Relaxed structures from a DFT study of Ru on Mo's site in MoS2 (P63/mmc)

They can include metastable forms and reference structures, such as a clean host or a free molecule. Learned potentials proposed many of the starting structures, and made any amorphous part.

A periodic cell (Mo37RuS76, charge +1, atomic moments summing to 0.9 μB), relaxed in r2SCAN+rVV10:
114
Lattice="-11.1062 -8.2442 0 1.5866 -13.7404 0 -3.1732 -5.4962 12.4361" pbc="T T T"
S -9.52 -18.267 1.544
S -1.592 -15.576 1.543
S -11.107 -10.106 1.547
S -7.927 -10.079 1.542
S -7.995 -21.062 1.593
S -6.356 -18.323 1.554
S -7.926 -15.554 1.551
S -4.756 -15.572 1.552
S -9.512 -12.826 1.55
S -6.334 -12.819 1.554
S -3.153 -12.823 1.553
S 0.06 -12.817 1.593
S -4.757 -10.072 1.554
S -1.578 -10.077 1.553
S -6.368 -7.329 1.553
S -3.185 -7.329 1.553
S -0.005 -7.311 1.551
S -4.768 -4.581 1.554
S -1.596 -4.587 1.552
Mo -6.368 -20.158 3.109
Ru -9.521 -20.014 3.109
Mo -7.944 -17.381 3.109
Mo -4.766 -17.404 3.109
Mo -3.167 -14.657 3.109
Mo 0.004 -14.711 3.109
Mo -9.517 -14.648 3.109
Mo -6.337 -14.649 3.109
Mo -11.107 -11.926 3.108
Mo -7.926 -11.903 3.109
Mo -4.746 -11.904 3.109
Mo -1.568 -11.912 3.109
Mo -9.524 -9.215 3.109
Mo -6.352 -9.161 3.109
Mo -3.169 -9.16 3.109
Mo 0.01 -9.136 3.109
Mo -4.774 -6.414 3.109
Mo -1.598 -6.413 3.109
Mo -3.18 -3.663 3.109
S -7.995 -21.063 4.625
S 0.059 -12.817 4.624
S -9.52 -18.268 4.674
S -6.356 -18.323 4.664
S -3.181 -18.322 4.664
S -11.111 -15.555 4.666
S -7.926 -15.555 4.667
S -4.756 -15.571 4.665
S -1.591 -15.576 4.674
S -9.512 -12.826 4.667
S -6.334 -12.819 4.664
S -3.153 -12.823 4.664
S -11.107 -10.106 4.67
S -7.928 -10.079 4.676
S -4.757 -10.072 4.664
S -1.577 -10.077 4.664
S -6.368 -7.329 4.665
S -3.185 -7.329 4.665
S -1.596 -4.587 4.665
S -11.105 -22.899 7.771
S -9.519 -20.151 7.774
S -6.347 -20.153 7.771
S -11.105 -17.403 7.772
S -7.933 -17.403 7.773
S -4.76 -17.404 7.771
S -1.586 -17.404 7.77
S -12.692 -14.656 7.772
S -9.519 -14.656 7.773
S -6.346 -14.656 7.773
S -3.173 -14.656 7.771
S -11.105 -11.908 7.773
S -7.933 -11.908 7.773
S -4.759 -11.908 7.771
S -1.585 -11.909 7.77
S -9.519 -9.159 7.772
S -6.346 -9.16 7.772
S -3.172 -9.16 7.772
S -4.759 -6.413 7.771
Mo -9.519 -23.816 9.327
Mo -11.105 -21.067 9.327
Mo -7.933 -21.068 9.328
Mo -12.692 -18.32 9.326
Mo -9.519 -18.319 9.329
Mo -6.345 -18.32 9.326
Mo -3.172 -18.32 9.325
Mo -11.105 -15.571 9.328
Mo -7.932 -15.572 9.328
Mo -4.759 -15.572 9.327
Mo -1.586 -15.571 9.325
Mo -12.692 -12.823 9.326
Mo -9.519 -12.824 9.328
Mo -6.345 -12.824 9.327
Mo -3.172 -12.824 9.326
Mo -7.932 -10.076 9.327
Mo -4.759 -10.076 9.326
Mo -6.346 -7.328 9.327
Mo -3.172 -7.327 9.327
S -11.106 -22.9 10.882
S -7.933 -22.901 10.882
S -12.692 -20.152 10.881
S -9.519 -20.152 10.883
S -6.345 -20.152 10.882
S -11.106 -17.404 10.883
S -7.931 -17.404 10.883
S -4.758 -17.405 10.882
S -1.586 -17.403 10.879
S -12.693 -14.655 10.883
S -9.519 -14.656 10.883
S -6.345 -14.656 10.882
S -3.172 -14.655 10.882
S -11.107 -11.909 10.883
S -7.932 -11.908 10.883
S -4.759 -11.908 10.882
S -6.346 -9.16 10.882
S -3.173 -9.161 10.881
S -4.76 -6.411 10.882

A periodic cell (Mo17RuS36, charge +2), relaxed in HSE06:
54
Lattice="9.5196 0 0 4.7598 8.2442 0 0 0 12.4361" pbc="T T T"
S 7.932 6.412 1.543
S 1.563 0.923 1.577
S 4.758 0.915 1.56
S 7.959 0.93 1.576
S 9.515 3.646 1.575
S 3.172 3.662 1.553
S 6.348 3.661 1.552
S 4.759 6.414 1.551
S 11.105 6.411 1.556
Mo 3.165 1.824 3.094
Mo 6.347 1.823 3.094
Ru 9.517 1.831 3.095
Mo 4.757 4.576 3.092
Mo 7.93 4.585 3.094
Mo 11.098 4.576 3.092
Mo 6.351 7.321 3.093
Mo 9.514 7.323 3.092
Mo 12.687 7.328 3.092
S 1.569 0.919 4.613
S 4.758 0.914 4.626
S 7.955 0.926 4.612
S 9.516 3.648 4.611
S 3.172 3.663 4.632
S 6.348 3.662 4.634
S 4.759 6.411 4.633
S 7.933 6.412 4.642
S 11.105 6.411 4.628
S 3.175 1.831 7.781
S 6.347 1.83 7.78
S 9.521 1.832 7.782
S 4.76 4.58 7.782
S 7.935 4.58 7.78
S 11.107 4.58 7.779
S 6.348 7.329 7.781
S 9.52 7.328 7.781
S 12.694 7.328 7.78
Mo 1.592 0.92 9.314
Mo 4.765 0.919 9.315
Mo 7.938 0.919 9.313
Mo 3.178 3.667 9.314
Mo 6.352 3.667 9.313
Mo 9.525 3.668 9.313
Mo 4.765 6.417 9.315
Mo 7.938 6.416 9.314
Mo 11.111 6.416 9.313
S 3.174 1.831 10.848
S 6.348 1.831 10.848
S 9.521 1.832 10.845
S 4.761 4.58 10.845
S 7.935 4.58 10.847
S 11.106 4.581 10.847
S 6.348 7.329 10.848
S 9.521 7.327 10.847
S 12.692 7.329 10.847

A periodic cell (Mo17RuS36, charge +1, net moment 1 μB), relaxed in HSE06:
54
Lattice="9.5196 0 0 4.7598 8.2442 0 0 0 12.4361" pbc="T T T"
S 1.52 0.919 1.62
S 4.756 0.923 1.581
S 7.997 0.922 1.618
S 3.165 3.651 1.574
S 6.359 3.653 1.573
S 9.519 3.713 1.566
S 4.757 6.375 1.563
S 7.937 6.419 1.558
S 11.101 6.424 1.566
Mo 3.153 1.824 3.11
Mo 6.357 1.825 3.11
Ru 9.514 1.961 3.11
Mo 4.759 4.554 3.109
Mo 7.941 4.6 3.109
Mo 11.096 4.594 3.109
Mo 6.333 7.262 3.109
Mo 9.513 7.332 3.109
Mo 12.702 7.272 3.108
S 1.52 0.917 4.6
S 4.757 0.922 4.638
S 7.997 0.921 4.601
S 3.165 3.651 4.645
S 6.36 3.652 4.646
S 9.52 3.713 4.652
S 4.757 6.374 4.655
S 7.937 6.419 4.66
S 11.102 6.423 4.652
S 3.174 1.829 7.794
S 6.348 1.829 7.794
S 9.521 1.831 7.795
S 4.761 4.577 7.795
S 7.934 4.579 7.794
S 11.108 4.579 7.794
S 6.348 7.328 7.795
S 9.521 7.328 7.795
S 12.695 7.327 7.795
Mo 1.591 0.919 9.328
Mo 4.764 0.918 9.328
Mo 7.938 0.919 9.328
Mo 3.178 3.665 9.328
Mo 6.352 3.665 9.328
Mo 9.524 3.667 9.327
Mo 4.765 6.414 9.328
Mo 7.938 6.415 9.328
Mo 11.111 6.415 9.328
S 3.174 1.83 10.862
S 6.348 1.829 10.862
S 9.521 1.832 10.86
S 4.761 4.577 10.86
S 7.934 4.579 10.86
S 11.107 4.579 10.861
S 6.348 7.327 10.861
S 9.521 7.327 10.861
S 12.694 7.327 10.861

A periodic cell (Mo17RuS36), relaxed in HSE06:
54
Lattice="9.5196 0 0 4.7598 8.2442 0 0 0 12.4361" pbc="T T T"
S 9.521 3.778 1.529
S 4.756 0.932 1.585
S 3.148 3.638 1.582
S 6.376 3.639 1.582
S 4.758 6.328 1.56
S 7.936 6.43 1.555
S 11.098 6.438 1.556
S 1.461 0.914 1.654
S 8.06 0.913 1.657
Mo 3.137 1.813 3.11
Mo 6.375 1.814 3.109
Ru 9.517 2.104 3.109
Mo 4.757 4.527 3.11
Mo 7.962 4.619 3.109
Mo 11.076 4.616 3.109
Mo 6.313 7.212 3.109
Mo 12.716 7.216 3.107
Mo 9.512 7.345 3.109
S 1.462 0.913 4.566
S 4.756 0.932 4.634
S 8.059 0.912 4.561
S 3.147 3.638 4.637
S 6.376 3.639 4.637
S 9.522 3.779 4.689
S 4.757 6.329 4.657
S 7.936 6.43 4.663
S 11.1 6.438 4.66
S 3.173 1.827 7.792
S 6.349 1.826 7.793
S 9.52 1.83 7.794
S 4.761 4.572 7.794
S 7.933 4.577 7.794
S 11.109 4.577 7.794
S 6.347 7.325 7.794
S 9.521 7.326 7.795
S 12.696 7.324 7.794
Mo 1.59 0.917 9.328
Mo 4.764 0.916 9.327
Mo 7.938 0.916 9.328
Mo 3.178 3.662 9.328
Mo 6.352 3.661 9.328
Mo 9.524 3.664 9.328
Mo 4.765 6.409 9.328
Mo 7.937 6.413 9.328
Mo 11.111 6.413 9.328
S 3.173 1.827 10.864
S 6.349 1.826 10.864
S 9.52 1.83 10.862
S 4.761 4.573 10.862
S 7.933 4.577 10.861
S 11.109 4.577 10.861
S 6.347 7.325 10.862
S 9.522 7.326 10.862
S 12.696 7.323 10.862

A periodic cell (Mo17RuS36, charge -1, net moment 1 μB), relaxed in HSE06:
54
Lattice="9.5196 0 0 4.7598 8.2442 0 0 0 12.4361" pbc="T T T"
S 4.784 0.904 1.548
S 9.514 3.79 1.532
S 8.035 0.906 1.645
S 3.145 3.63 1.59
S 6.368 3.633 1.587
S 4.765 6.334 1.566
S 7.927 6.441 1.568
S 11.107 6.43 1.562
S 1.457 0.958 1.672
Mo 3.223 1.776 3.11
Mo 6.353 1.795 3.11
Ru 9.446 2.1 3.109
Mo 4.76 4.525 3.109
Mo 7.943 4.619 3.109
Mo 11.078 4.615 3.109
Mo 6.305 7.241 3.109
Mo 12.719 7.218 3.109
Mo 9.524 7.346 3.11
S 1.458 0.957 4.547
S 8.035 0.905 4.574
S 3.145 3.63 4.628
S 6.369 3.633 4.631
S 4.784 0.903 4.672
S 9.514 3.791 4.687
S 4.764 6.334 4.652
S 7.927 6.44 4.651
S 11.108 6.43 4.657
S 3.174 1.827 7.791
S 6.351 1.826 7.792
S 9.522 1.83 7.793
S 4.762 4.573 7.793
S 7.934 4.577 7.794
S 11.11 4.577 7.793
S 6.348 7.326 7.792
S 9.522 7.325 7.794
S 12.697 7.325 7.792
Mo 1.591 0.916 9.328
Mo 4.766 0.915 9.328
Mo 7.941 0.916 9.328
Mo 3.179 3.661 9.328
Mo 6.352 3.661 9.328
Mo 9.525 3.665 9.328
Mo 4.766 6.41 9.327
Mo 7.938 6.413 9.328
Mo 11.113 6.412 9.327
S 3.175 1.826 10.864
S 6.351 1.826 10.864
S 9.523 1.83 10.863
S 4.762 4.573 10.863
S 7.934 4.577 10.861
S 11.111 4.577 10.862
S 6.348 7.326 10.863
S 9.523 7.324 10.862
S 12.697 7.324 10.863

A periodic cell (Mo17RuS36, charge -2), relaxed in HSE06:
54
Lattice="9.5196 0 0 4.7598 8.2442 0 0 0 12.4361" pbc="T T T"
S 1.619 0.857 1.574
S 4.786 0.914 1.564
S 3.13 3.64 1.589
S 6.322 3.679 1.583
S 9.484 3.717 1.576
S 4.764 6.383 1.583
S 7.951 6.424 1.555
S 11.11 6.434 1.562
S 8.102 1.015 1.7
Mo 3.191 1.788 3.113
Mo 6.306 1.867 3.113
Ru 9.78 1.977 3.112
Mo 4.718 4.555 3.111
Mo 7.86 4.64 3.112
Mo 11.074 4.617 3.111
Mo 6.363 7.236 3.112
Mo 9.527 7.332 3.112
Mo 12.702 7.271 3.109
S 8.102 1.01 4.524
S 3.129 3.643 4.634
S 6.322 3.682 4.64
S 9.483 3.72 4.649
S 4.76 6.384 4.639
S 1.622 0.858 4.653
S 4.785 0.912 4.66
S 7.951 6.424 4.669
S 11.115 6.436 4.658
S 3.183 1.838 7.787
S 6.356 1.835 7.785
S 9.53 1.84 7.783
S 4.768 4.585 7.785
S 7.941 4.584 7.788
S 11.115 4.584 7.785
S 6.353 7.335 7.788
S 9.531 7.337 7.787
S 12.702 7.338 7.785
Mo 1.596 0.926 9.322
Mo 4.775 0.923 9.325
Mo 7.947 0.926 9.323
Mo 3.185 3.673 9.323
Mo 6.358 3.669 9.324
Mo 9.532 3.67 9.324
Mo 4.771 6.422 9.322
Mo 7.946 6.422 9.323
Mo 11.118 6.423 9.322
S 3.181 1.838 10.86
S 6.358 1.835 10.863
S 9.531 1.838 10.863
S 4.768 4.585 10.861
S 7.941 4.584 10.858
S 11.115 4.586 10.859
S 6.353 7.335 10.858
S 9.532 7.334 10.859
S 12.7 7.336 10.86

A periodic cell (Mo17RuS36, net moment 2 μB), relaxed in HSE06:
54
Lattice="9.5196 0 0 4.7598 8.2442 0 0 0 12.4361" pbc="T T T"
S 4.762 0.906 1.564
S 7.929 0.886 1.585
S 3.181 3.666 1.577
S 6.373 3.651 1.579
S 9.533 3.695 1.589
S 4.763 6.389 1.574
S 7.942 6.423 1.562
S 11.103 6.417 1.566
S 1.494 0.963 1.651
Mo 3.21 1.828 3.109
Mo 6.35 1.807 3.109
Ru 9.383 1.913 3.109
Mo 4.779 4.557 3.109
Mo 7.951 4.601 3.109
Mo 11.131 4.606 3.109
Mo 6.351 7.285 3.109
Mo 9.52 7.328 3.11
Mo 12.689 7.279 3.109
S 7.93 0.886 4.633
S 1.494 0.962 4.569
S 3.181 3.665 4.642
S 6.374 3.65 4.64
S 9.533 3.695 4.629
S 4.763 6.389 4.645
S 4.762 0.906 4.655
S 7.942 6.423 4.657
S 11.103 6.416 4.653
S 3.176 1.831 7.793
S 6.35 1.831 7.793
S 9.523 1.832 7.794
S 4.764 4.579 7.794
S 7.936 4.58 7.794
S 11.111 4.58 7.794
S 6.35 7.329 7.793
S 9.523 7.328 7.794
S 12.697 7.328 7.794
Mo 1.593 0.919 9.328
Mo 4.766 0.919 9.328
Mo 7.941 0.919 9.328
Mo 3.181 3.666 9.328
Mo 6.354 3.666 9.328
Mo 9.527 3.667 9.328
Mo 4.768 6.415 9.328
Mo 7.94 6.416 9.328
Mo 11.114 6.415 9.328
S 3.176 1.831 10.863
S 6.35 1.831 10.862
S 9.523 1.832 10.861
S 4.764 4.579 10.861
S 7.937 4.58 10.861
S 11.111 4.579 10.861
S 6.35 7.329 10.862
S 9.524 7.327 10.861
S 12.698 7.327 10.861

A periodic cell (Mo17RuS36, charge +2), relaxed in DD-RSH-CAM:
54
Lattice="9.5196 0 0 4.7598 8.2442 0 0 0 12.4361" pbc="T T T"
S 7.933 6.412 1.543
S 1.563 0.923 1.58
S 4.759 0.915 1.561
S 7.96 0.93 1.579
S 9.515 3.648 1.576
S 3.173 3.662 1.553
S 6.347 3.661 1.552
S 4.759 6.413 1.551
S 11.105 6.411 1.556
Mo 3.165 1.825 3.094
Mo 6.346 1.825 3.094
Ru 9.519 1.832 3.096
Mo 4.757 4.575 3.092
Mo 7.928 4.586 3.094
Mo 11.1 4.576 3.091
Mo 6.35 7.318 3.093
Mo 9.514 7.323 3.092
Mo 12.687 7.326 3.092
S 1.57 0.918 4.611
S 4.758 0.914 4.626
S 7.956 0.926 4.609
S 9.516 3.65 4.609
S 3.172 3.664 4.632
S 6.348 3.662 4.634
S 4.759 6.41 4.633
S 7.934 6.412 4.643
S 11.105 6.411 4.628
S 3.175 1.83 7.782
S 6.347 1.83 7.781
S 9.521 1.832 7.783
S 4.76 4.58 7.784
S 7.935 4.58 7.781
S 11.106 4.58 7.78
S 6.348 7.328 7.782
S 9.52 7.328 7.782
S 12.694 7.328 7.781
Mo 1.592 0.92 9.314
Mo 4.765 0.919 9.315
Mo 7.938 0.92 9.313
Mo 3.178 3.668 9.314
Mo 6.353 3.667 9.313
Mo 9.525 3.668 9.312
Mo 4.765 6.418 9.315
Mo 7.938 6.416 9.314
Mo 11.111 6.416 9.313
S 3.173 1.831 10.847
S 6.348 1.831 10.847
S 9.521 1.832 10.844
S 4.761 4.579 10.844
S 7.935 4.58 10.846
S 11.105 4.581 10.846
S 6.348 7.329 10.847
S 9.52 7.327 10.846
S 12.692 7.329 10.846

A periodic cell (Mo17RuS36, charge +1, net moment 1 μB), relaxed in DD-RSH-CAM:
54
Lattice="9.5196 0 0 4.7598 8.2442 0 0 0 12.4361" pbc="T T T"
S 1.52 0.919 1.62
S 4.756 0.923 1.581
S 7.997 0.922 1.618
S 3.165 3.651 1.574
S 6.359 3.653 1.573
S 9.519 3.713 1.566
S 4.757 6.375 1.563
S 7.937 6.42 1.558
S 11.101 6.424 1.566
Mo 3.153 1.824 3.11
Mo 6.356 1.825 3.11
Ru 9.514 1.961 3.11
Mo 4.759 4.554 3.109
Mo 7.94 4.6 3.109
Mo 11.096 4.594 3.109
Mo 6.333 7.262 3.109
Mo 9.513 7.332 3.109
Mo 12.702 7.271 3.108
S 1.521 0.917 4.6
S 4.757 0.922 4.638
S 7.997 0.921 4.6
S 3.165 3.652 4.644
S 6.36 3.652 4.646
S 9.52 3.713 4.652
S 4.757 6.374 4.654
S 7.937 6.419 4.66
S 11.102 6.424 4.652
S 3.173 1.829 7.794
S 6.348 1.829 7.794
S 9.521 1.831 7.796
S 4.761 4.577 7.796
S 7.934 4.579 7.795
S 11.107 4.579 7.795
S 6.348 7.328 7.795
S 9.52 7.327 7.795
S 12.694 7.327 7.795
Mo 1.591 0.919 9.328
Mo 4.765 0.918 9.328
Mo 7.939 0.919 9.328
Mo 3.178 3.665 9.328
Mo 6.352 3.665 9.328
Mo 9.524 3.667 9.327
Mo 4.765 6.414 9.328
Mo 7.938 6.415 9.328
Mo 11.111 6.415 9.328
S 3.174 1.83 10.862
S 6.348 1.829 10.861
S 9.521 1.832 10.86
S 4.761 4.577 10.86
S 7.934 4.579 10.86
S 11.107 4.579 10.86
S 6.347 7.327 10.861
S 9.521 7.327 10.861
S 12.694 7.326 10.861

A periodic cell (Mo17RuS36), relaxed in DD-RSH-CAM:
54
Lattice="9.5196 0 0 4.7598 8.2442 0 0 0 12.4361" pbc="T T T"
S 9.523 3.781 1.538
S 4.755 0.931 1.583
S 3.148 3.634 1.582
S 6.377 3.635 1.583
S 4.758 6.325 1.561
S 7.932 6.434 1.56
S 11.103 6.442 1.56
S 1.461 0.916 1.651
S 8.058 0.916 1.653
Mo 3.139 1.809 3.11
Mo 6.371 1.808 3.109
Ru 9.515 2.098 3.109
Mo 4.758 4.523 3.11
Mo 7.962 4.619 3.109
Mo 11.079 4.618 3.109
Mo 6.302 7.216 3.109
Mo 12.724 7.221 3.108
Mo 9.513 7.348 3.109
S 1.462 0.916 4.568
S 4.756 0.931 4.636
S 8.058 0.915 4.566
S 3.148 3.634 4.637
S 6.377 3.634 4.635
S 9.523 3.782 4.68
S 4.757 6.325 4.656
S 7.932 6.434 4.658
S 11.105 6.442 4.657
S 3.173 1.827 7.793
S 6.349 1.826 7.793
S 9.52 1.83 7.795
S 4.761 4.573 7.795
S 7.933 4.577 7.795
S 11.108 4.577 7.795
S 6.347 7.325 7.794
S 9.52 7.326 7.795
S 12.695 7.325 7.794
Mo 1.59 0.916 9.328
Mo 4.765 0.916 9.328
Mo 7.939 0.916 9.328
Mo 3.177 3.661 9.328
Mo 6.351 3.661 9.328
Mo 9.524 3.665 9.328
Mo 4.765 6.41 9.328
Mo 7.937 6.413 9.328
Mo 11.112 6.413 9.327
S 3.173 1.827 10.863
S 6.349 1.826 10.863
S 9.521 1.83 10.861
S 4.761 4.572 10.861
S 7.933 4.577 10.86
S 11.109 4.577 10.86
S 6.346 7.325 10.862
S 9.522 7.326 10.861
S 12.696 7.324 10.861

A periodic cell (Mo17RuS36, charge -1, net moment 1 μB), relaxed in DD-RSH-CAM:
54
Lattice="9.5196 0 0 4.7598 8.2442 0 0 0 12.4361" pbc="T T T"
S 4.789 0.898 1.549
S 9.516 3.791 1.542
S 8.027 0.905 1.636
S 3.142 3.632 1.593
S 6.365 3.632 1.586
S 4.764 6.338 1.57
S 7.927 6.44 1.573
S 11.111 6.432 1.56
S 1.457 0.963 1.673
Mo 3.233 1.77 3.11
Mo 6.361 1.798 3.108
Ru 9.427 2.089 3.109
Mo 4.761 4.523 3.109
Mo 7.936 4.613 3.109
Mo 11.08 4.622 3.109
Mo 6.308 7.248 3.109
Mo 12.713 7.225 3.109
Mo 9.53 7.339 3.11
S 1.458 0.963 4.545
S 8.027 0.903 4.583
S 3.142 3.632 4.626
S 6.366 3.631 4.633
S 4.764 6.338 4.647
S 7.927 6.439 4.646
S 4.792 0.899 4.67
S 9.517 3.791 4.678
S 11.112 6.431 4.659
S 3.174 1.827 7.792
S 6.351 1.827 7.793
S 9.523 1.83 7.794
S 4.761 4.574 7.794
S 7.933 4.577 7.794
S 11.11 4.577 7.794
S 6.349 7.327 7.792
S 9.522 7.325 7.795
S 12.696 7.325 7.793
Mo 1.593 0.916 9.328
Mo 4.767 0.916 9.327
Mo 7.941 0.917 9.328
Mo 3.179 3.662 9.327
Mo 6.353 3.662 9.328
Mo 9.526 3.665 9.328
Mo 4.767 6.411 9.327
Mo 7.938 6.412 9.328
Mo 11.114 6.412 9.327
S 3.175 1.826 10.863
S 6.351 1.827 10.863
S 9.523 1.83 10.861
S 4.762 4.574 10.861
S 7.934 4.577 10.861
S 11.111 4.577 10.862
S 6.349 7.326 10.863
S 9.523 7.324 10.86
S 12.697 7.324 10.863

A periodic cell (Mo17RuS36, charge -2), relaxed in DD-RSH-CAM:
54
Lattice="9.5196 0 0 4.7598 8.2442 0 0 0 12.4361" pbc="T T T"
S 1.619 0.859 1.576
S 4.786 0.914 1.564
S 3.133 3.642 1.589
S 6.323 3.678 1.583
S 9.487 3.715 1.579
S 4.764 6.385 1.584
S 7.952 6.424 1.555
S 11.109 6.434 1.561
S 8.097 1.012 1.697
Mo 3.193 1.792 3.113
Mo 6.305 1.866 3.113
Ru 9.766 1.968 3.112
Mo 4.721 4.557 3.111
Mo 7.861 4.64 3.113
Mo 11.078 4.617 3.111
Mo 6.364 7.238 3.111
Mo 9.527 7.332 3.112
Mo 12.699 7.272 3.109
S 8.096 1.007 4.527
S 3.132 3.645 4.635
S 6.324 3.681 4.639
S 9.486 3.719 4.647
S 4.76 6.386 4.639
S 1.623 0.861 4.651
S 4.785 0.911 4.661
S 7.951 6.425 4.668
S 11.114 6.436 4.659
S 3.183 1.838 7.787
S 6.356 1.834 7.785
S 9.53 1.84 7.782
S 4.769 4.585 7.786
S 7.941 4.584 7.788
S 11.115 4.584 7.785
S 6.353 7.335 7.788
S 9.531 7.337 7.787
S 12.701 7.338 7.784
Mo 1.596 0.926 9.321
Mo 4.776 0.923 9.325
Mo 7.947 0.927 9.323
Mo 3.186 3.674 9.323
Mo 6.359 3.667 9.324
Mo 9.532 3.67 9.324
Mo 4.77 6.423 9.322
Mo 7.947 6.423 9.323
Mo 11.118 6.423 9.322
S 3.181 1.839 10.86
S 6.358 1.835 10.864
S 9.532 1.838 10.863
S 4.769 4.586 10.86
S 7.941 4.584 10.857
S 11.116 4.586 10.858
S 6.353 7.336 10.857
S 9.532 7.334 10.86
S 12.7 7.336 10.86

A periodic cell (Mo17RuS36, net moment 2 μB), relaxed in DD-RSH-CAM:
54
Lattice="9.5196 0 0 4.7598 8.2442 0 0 0 12.4361" pbc="T T T"
S 4.762 0.906 1.563
S 7.929 0.888 1.587
S 3.181 3.666 1.577
S 6.373 3.652 1.579
S 9.532 3.694 1.591
S 4.761 6.391 1.574
S 7.943 6.423 1.562
S 11.103 6.417 1.566
S 1.495 0.962 1.65
Mo 3.209 1.826 3.109
Mo 6.348 1.809 3.11
Ru 9.388 1.908 3.109
Mo 4.779 4.557 3.109
Mo 7.95 4.601 3.109
Mo 11.131 4.605 3.109
Mo 6.354 7.285 3.109
Mo 9.521 7.327 3.11
Mo 12.688 7.281 3.109
S 7.93 0.887 4.632
S 1.496 0.961 4.569
S 3.181 3.665 4.641
S 6.373 3.651 4.64
S 9.532 3.694 4.627
S 4.762 6.39 4.644
S 4.762 0.906 4.656
S 7.943 6.423 4.657
S 11.104 6.416 4.652
S 3.175 1.831 7.793
S 6.35 1.831 7.794
S 9.523 1.832 7.795
S 4.764 4.579 7.794
S 7.936 4.58 7.794
S 11.11 4.58 7.794
S 6.35 7.329 7.793
S 9.523 7.328 7.795
S 12.697 7.328 7.794
Mo 1.593 0.92 9.328
Mo 4.766 0.919 9.328
Mo 7.941 0.92 9.328
Mo 3.181 3.666 9.328
Mo 6.354 3.667 9.328
Mo 9.527 3.667 9.327
Mo 4.768 6.415 9.327
Mo 7.94 6.416 9.328
Mo 11.114 6.415 9.328
S 3.176 1.831 10.862
S 6.35 1.831 10.862
S 9.523 1.832 10.861
S 4.764 4.579 10.861
S 7.936 4.58 10.861
S 11.111 4.579 10.861
S 6.35 7.329 10.862
S 9.524 7.327 10.861
S 12.697 7.327 10.861
